Relaxed structures: Na4AgI5

In Na4AgI5, every Ag atom was replaced by Li, K, Cu or Au. Each began in the structure of Na4AgI5, and the atoms and the lattice relaxed within its symmetry.

Na4AgI5 (R-3m), relaxed in PBEsol (VASP):
{"group": "R-3m", "cell": {"a": 4.462, "c": 54.784}, "sites": [["Ag", "3a", 0, 0, 0], ["I", "3b", 0, 0, 0.5], ["I", "6c", 0, 0, 0.0981], ["I", "6c", 0, 0, 0.3041], ["Na", "6c", 0, 0, 0.2009], ["Na", "6c", 0, 0, 0.3973]]}

Na4LiI5 (R-3m), relaxed in HSE06 (VASP):
{"group": "R-3m", "cell": {"a": 4.51, "c": 55.644}, "sites": [["I", "3b", 0, 0, 0.5], ["I", "6c", 0, 0, 0.0983], ["I", "6c", 0, 0, 0.3036], ["Li", "3a", 0, 0, 0], ["Na", "6c", 0, 0, 0.2008], ["Na", "6c", 0, 0, 0.3975]]}

Na4LiI5 (R-3m), relaxed in PBEsol (VASP):
{"group": "R-3m", "cell": {"a": 4.448, "c": 55.01}, "sites": [["I", "3b", 0, 0, 0.5], ["I", "6c", 0, 0, 0.0982], ["I", "6c", 0, 0, 0.3039], ["Li", "3a", 0, 0, 0], ["Na", "6c", 0, 0, 0.2009], ["Na", "6c", 0, 0, 0.3974]]}

Na4KI5 (R-3m), relaxed in PBEsol (VASP):
{"group": "R-3m", "cell": {"a": 4.603, "c": 56.807}, "sites": [["I", "3b", 0, 0, 0.5], ["I", "6c", 0, 0, 0.1025], ["I", "6c", 0, 0, 0.2947], ["K", "3a", 0, 0, 0], ["Na", "6c", 0, 0, 0.1987], ["Na", "6c", 0, 0, 0.4038]]}

Na4KI5 (R-3m), relaxed in r2SCAN (VASP):
{"group": "R-3m", "cell": {"a": 4.638, "c": 57.33}, "sites": [["I", "3b", 0, 0, 0.5], ["I", "6c", 0, 0, 0.1027], ["I", "6c", 0, 0, 0.2945], ["K", "3a", 0, 0, 0], ["Na", "6c", 0, 0, 0.1985], ["Na", "6c", 0, 0, 0.4039]]}

Na4CuI5 (R-3m), unstable to distortion according to a learned potential, relaxed in PBEsol (VASP):
{"group": "R-3m", "cell": {"a": 4.353, "c": 55.089}, "sites": [["Cu", "3a", 0, 0, 0], ["I", "3b", 0, 0, 0.5], ["I", "6c", 0, 0, 0.097], ["I", "6c", 0, 0, 0.3069], ["Na", "6c", 0, 0, 0.2015], ["Na", "6c", 0, 0, 0.3956]]}

Na4CuI5 (R-3m), unstable to distortion according to a learned potential, relaxed in r2SCAN (VASP):
{"group": "R-3m", "cell": {"a": 4.417, "c": 55.184}, "sites": [["Cu", "3a", 0, 0, 0], ["I", "3b", 0, 0, 0.5], ["I", "6c", 0, 0, 0.0973], ["I", "6c", 0, 0, 0.3058], ["Na", "6c", 0, 0, 0.2015], ["Na", "6c", 0, 0, 0.3961]]}

Na4AuI5 (R-3m), unstable to distortion according to a learned potential, relaxed in PBEsol (VASP):
{"group": "R-3m", "cell": {"a": 4.464, "c": 54.484}, "sites": [["Au", "3a", 0, 0, 0], ["I", "3b", 0, 0, 0.5], ["I", "6c", 0, 0, 0.0978], ["I", "6c", 0, 0, 0.3049], ["Na", "6c", 0, 0, 0.2011], ["Na", "6c", 0, 0, 0.3969]]}

Na4AuI5 (R-3m), unstable to distortion according to a learned potential, relaxed in r2SCAN (VASP):
{"group": "R-3m", "cell": {"a": 4.511, "c": 54.896}, "sites": [["Au", "3a", 0, 0, 0], ["I", "3b", 0, 0, 0.5], ["I", "6c", 0, 0, 0.0984], ["I", "6c", 0, 0, 0.3037], ["Na", "6c", 0, 0, 0.2008], ["Na", "6c", 0, 0, 0.3977]]}

Na4KI5 (R-3m), held on the lattice of Na4AgI5, relaxed in HSE06 (VASP):
{"group": "R-3m", "cell": {"a": 4.539, "c": 55.546}, "sites": [["I", "3b", 0, 0, 0.5], ["I", "6c", 0, 0, 0.1027], ["I", "6c", 0, 0, 0.2944], ["K", "3a", 0, 0, 0], ["Na", "6c", 0, 0, 0.1986], ["Na", "6c", 0, 0, 0.404]]}

Na4KI5 (R-3m), held on the lattice of Na4AgI5, relaxed in PBEsol (VASP):
{"group": "R-3m", "cell": {"a": 4.462, "c": 54.783}, "sites": [["I", "3b", 0, 0, 0.5], ["I", "6c", 0, 0, 0.1026], ["I", "6c", 0, 0, 0.2945], ["K", "3a", 0, 0, 0], ["Na", "6c", 0, 0, 0.1987], ["Na", "6c", 0, 0, 0.4039]]}

Na4KI5 (R-3m), held on the lattice of Na4AgI5, relaxed in r2SCAN (VASP):
{"group": "R-3m", "cell": {"a": 4.514, "c": 55.205}, "sites": [["I", "3b", 0, 0, 0.5], ["I", "6c", 0, 0, 0.1028], ["I", "6c", 0, 0, 0.2942], ["K", "3a", 0, 0, 0], ["Na", "6c", 0, 0, 0.1987], ["Na", "6c", 0, 0, 0.4043]]}
